Crystal record: Ta4InC3 (P63/mmc)

The starting structure is a calculated one from the Open Quantum Materials Database.

How was it computed?
We optimised the atoms and lattice with plane-wave r2SCAN in VASP, keeping the symmetry. For comparison we relaxed it with the machine-learned potential PET-OMat-S.

Computing times, on virtual CPUs of a shared Intel Xeon server
Method | k-points | One run
r2SCAN (VASP) | 12×12×2 | 3 min on 6 CPUs
r2SCAN-L (VASP) | 12×12×2 | 6.2 min on 4 CPUs
PET-OMat-S | n/a | under 1 s on 1 CPU
One run is the wall time to compute the 16-atom cell from scratch, at fixed geometry with those k-points, plus any analysis of its bands, orbitals and charges, which differs between methods.

The formation energy's elemental references include diamond-cubic C. The density of states is a broadened average over interpolated bands, and can be 20% or more from the value at the Fermi level itself.

Where are the atoms?
{"space_group": "P63/mmc (No. 194)", "abc_angstrom": [3.15, 3.15, 24.877], "angles": [90, 90, 120], "sites": [["C", "2a", 0, 0, 0], ["C", "4f", 0.6667, 0.3333, 0.1048], ["In", "2c", 0.3333, 0.6667, 0.25], ["Ta", "4e", 0, 0, 0.1521], ["Ta", "4f", 0.3333, 0.6667, 0.0536]]}

What does the calculation predict?
Property | Method and value
Formation energy (eV/atom) | r2SCAN gives −0.639, PET-OMat-S gives −0.559
Bulk modulus (GPa) | PET-OMat-S gives 221
Density of states within 0.4 eV of E_F (states/eV per atom) | r2SCAN gives 0.27

What is known of its stability?
At 0 K, PET-OMat-S finds no imaginary vibration in a supercell of 64 atoms.